Relaxed structures: HgTe

In HgTe, one Hg atom in 12 was replaced by Mn or Sn. All runs used one cell of 24 atoms, in which the atoms and the lattice relaxed.

HgTe (P3221), relaxed in HSE06:
{"group": "P3_221", "cell": {"a": 4.743, "c": 10.369}, "sites": [["Hg", "3a", 0, 0.7044, "1/3"], ["Te", "3b", 0, 0.4989, "5/6"]]}

HgTe (P3221), relaxed in r2SCAN+rVV10:
{"group": "P3_221", "cell": {"a": 4.562, "c": 10.303}, "sites": [["Hg", "3a", 0, 0.6685, "1/3"], ["Te", "3b", 0, 0.5289, "5/6"]]}

Mn substituting for Hg in HgTe (P3221), 1 in 12, spin-polarized, relaxed in HSE06:
24
Lattice="9.6996 0 0 -4.8498 7.8589 -0.2266 0 -0.2957 10.3951" pbc="T T T"
Hg -0.75 6.63 -0.191
Hg 6.642 2.78 -0.034
Te 4.819 3.834 1.639
Te -0.03 3.926 1.6
Te 2.372 -0.049 1.733
Te 7.282 -0.049 1.733
Hg 1.792 4.981 3.272
Hg 4.1 1.13 3.429
Hg 6.42 5.087 3.401
Hg -0.694 1.043 3.479
Te 3.571 5.794 5.112
Te -1.372 5.874 5.137
Te 5.987 1.874 5.203
Te 1.123 1.864 5.255
Hg 4.098 3.702 6.822
Hg -0.751 3.763 6.812
Mn 1.876 -0.197 6.93
Hg 6.378 -0.197 6.93
Te 1.137 5.591 8.431
Te 5.972 5.6 8.379
Te 3.478 1.591 8.497
Te 8.42 1.67 8.522
Hg 1.57 2.378 10.232
Hg 4.156 6.422 10.155

Mn substituting for Hg in HgTe (P3221), 1 in 12, spin-polarized, relaxed in PBEsol:
24
Lattice="9.0362 0 0 -4.5181 7.7175 -0.0858 0 -0.1104 10.1616" pbc="T T T"
Hg 6.049 2.534 -0.003
Te 4.291 3.835 1.621
Te 2.052 -0.018 1.694
Te 6.577 -0.018 1.694
Te -0.227 3.846 1.68
Hg 1.531 5.147 3.305
Hg 5.906 5.241 3.34
Hg -0.746 1.253 3.398
Hg 3.7 1.379 3.38
Te 1.218 1.944 5.149
Te 5.745 2.051 5.07
Te 3.464 5.91 5.066
Te -1.13 5.962 5.085
Hg -0.619 3.807 6.729
Hg 3.899 3.763 6.734
Mn 1.879 -0.074 6.774
Hg 6.023 -0.074 6.774
Te -3.3 5.626 8.314
Te 3.388 1.608 8.378
Te 7.982 1.661 8.397
Te 1.227 5.519 8.393
Hg 1.387 2.33 10.123
Hg -0.818 6.191 10.083
Hg 3.772 6.318 10.065

Mn substituting for Hg in HgTe (P3221), 1 in 12, spin-polarized, relaxed in r2SCAN:
24
Lattice="9.5136 0 0 -4.7568 7.8587 -0.1797 0 -0.2333 10.4079" pbc="T T T"
Hg -0.758 6.589 -0.15
Hg 6.492 2.763 -0.025
Te -0.08 3.918 1.644
Te 4.677 3.863 1.646
Te 2.288 -0.039 1.735
Te 7.098 -0.039 1.735
Hg 1.735 5.018 3.315
Hg 3.999 1.192 3.439
Hg 6.279 5.146 3.416
Hg -0.69 1.068 3.494
Te 3.541 5.848 5.138
Te 5.925 1.926 5.2
Te -1.297 5.926 5.158
Te 1.155 1.879 5.271
Hg 3.976 3.74 6.847
Mn 1.904 -0.156 6.939
Hg 6.22 -0.156 6.939
Hg -0.781 3.808 6.851
Te 5.912 5.669 8.427
Te 3.46 1.621 8.54
Te 1.168 5.621 8.497
Te 8.298 1.699 8.559
Hg 4.067 6.48 10.203
Hg 1.522 2.401 10.281

Mn substituting for Hg in HgTe (P3221), 1 in 12, spin-polarized, relaxed in r2SCAN+rVV10:
24
Lattice="9.1931 0 0 -4.5966 7.7757 -0.1132 0 -0.1454 10.2998" pbc="T T T"
Hg 6.204 2.636 -0.008
Te 4.428 3.848 1.644
Te 2.138 -0.024 1.717
Te 6.756 -0.024 1.717
Te -0.169 3.879 1.676
Hg 1.608 5.091 3.328
Hg -0.725 1.179 3.448
Hg 3.8 1.31 3.418
Hg 6.036 5.203 3.383
Te 5.796 2.003 5.141
Te -1.179 5.942 5.123
Te 3.483 5.884 5.118
Te 1.188 1.942 5.198
Hg -0.688 3.815 6.804
Hg 3.909 3.767 6.816
Mn 1.885 -0.097 6.867
Hg 6.082 -0.097 6.867
Te 5.784 5.64 8.421
Te 3.417 1.64 8.497
Te 8.08 1.697 8.502
Te 1.199 5.579 8.479
Hg 1.439 2.379 10.237
Hg -0.796 6.272 10.202
Hg 3.871 6.403 10.172

Sn substituting for Hg in HgTe (P3221), 1 in 12, relaxed in HSE06:
24
Lattice="9.7571 0 0 -4.8786 7.8047 -0.3844 0 -0.5055 10.5821" pbc="T T T"
Hg 4.197 6.538 -0.253
Te 0.014 3.996 1.457
Te 4.892 3.641 1.686
Te 2.407 -0.084 1.764
Te 7.327 -0.084 1.764
Hg 1.851 4.765 3.293
Hg -0.681 1.098 3.396
Hg 6.483 4.943 3.408
Hg 4.17 1.017 3.473
Te 1.178 2.071 5.037
Te 3.612 5.672 5.138
Te -1.494 5.77 5.245
Te 6.016 1.724 5.305
Hg -0.623 3.569 6.844
Hg 4.256 3.562 6.881
Sn 1.329 -0.337 7.055
Hg 6.427 -0.337 7.055
Te 1.137 5.407 8.42
Te 3.385 1.361 8.48
Te 8.491 1.459 8.587
Te 6.057 5.06 8.688
Hg 1.604 2.188 10.317
Hg -0.708 6.113 10.252
Hg 6.729 2.365 10.432

Sn substituting for Hg in HgTe (P3221), 1 in 12, relaxed in PBEsol:
24
Lattice="9.0378 0 0 -4.5189 7.6459 -0.1838 0 -0.2333 10.3581" pbc="T T T"
Hg 1.435 2.414 -0.058
Hg -0.754 6.269 -0.14
Hg 3.79 6.317 -0.139
Hg 6.091 2.584 -0.037
Te -0.245 3.852 1.566
Te 2.067 -0.039 1.726
Te 6.601 -0.039 1.726
Te 4.274 3.716 1.703
Hg 1.572 4.985 3.306
Hg -3.084 5.154 3.327
Hg -0.729 1.251 3.408
Hg 3.765 1.299 3.409
Te 1.267 2.23 4.96
Te 3.495 5.858 5.098
Te 5.746 1.947 5.172
Te -1.145 5.839 5.157
Hg -0.594 3.652 6.834
Hg 3.925 3.683 6.793
Sn 1.379 -0.156 6.905
Hg 6.008 -0.156 6.905
Te 3.374 1.496 8.47
Te 8.014 1.477 8.53
Te 1.227 5.388 8.455
Te 5.786 5.105 8.667

Sn substituting for Hg in HgTe (P3221), 1 in 12, relaxed in r2SCAN:
24
Lattice="9.5468 0 0 -4.7734 7.7911 -0.3344 0 -0.4361 10.5972" pbc="T T T"
Hg -0.715 6.551 -0.277
Hg 4.1 6.543 -0.241
Hg 6.549 2.802 -0.114
Te -0.061 3.972 1.497
Te 4.713 3.674 1.701
Te 2.31 -0.073 1.766
Te 7.131 -0.073 1.766
Hg 1.776 4.844 3.312
Hg -0.673 1.103 3.439
Hg 6.335 5.013 3.399
Hg 4.058 1.095 3.475
Te 1.212 2.108 5.054
Te -1.389 5.797 5.248
Te 3.571 5.75 5.152
Te 5.936 1.783 5.304
Hg -0.642 3.588 6.893
Hg 4.131 3.622 6.902
Sn 1.353 -0.291 7.065
Hg 6.24 -0.291 7.065
Te 3.385 1.413 8.547
Te 1.162 5.427 8.491
Te 8.345 1.459 8.643
Te 5.986 5.102 8.741
Hg 1.562 2.197 10.396

Sn substituting for Hg in HgTe (P3221), 1 in 12, relaxed in r2SCAN+rVV10:
24
Lattice="9.2156 0 0 -4.6078 7.7004 -0.2444 0 -0.314 10.48" pbc="T T T"
Hg -0.728 6.378 -0.192
Hg 3.909 6.428 -0.19
Hg 6.248 2.658 -0.066
Te -0.174 3.898 1.546
Te 2.163 -0.052 1.747
Te 6.797 -0.052 1.747
Te 4.434 3.698 1.703
Hg 1.64 4.937 3.315
Hg 6.095 5.098 3.348
Hg -0.699 1.168 3.439
Hg 3.88 1.217 3.441
Te 1.246 2.171 5.009
Te 3.51 5.812 5.124
Te 5.809 1.878 5.239
Te -1.247 5.816 5.206
Hg -0.609 3.618 6.874
Hg 3.998 3.664 6.855
Sn 1.361 -0.209 6.987
Hg 6.072 -0.209 6.987
Te 3.361 1.466 8.523
Te 1.201 5.404 8.49
Te 8.117 1.47 8.605
Te 5.854 5.111 8.72
Hg 1.487 2.184 10.381
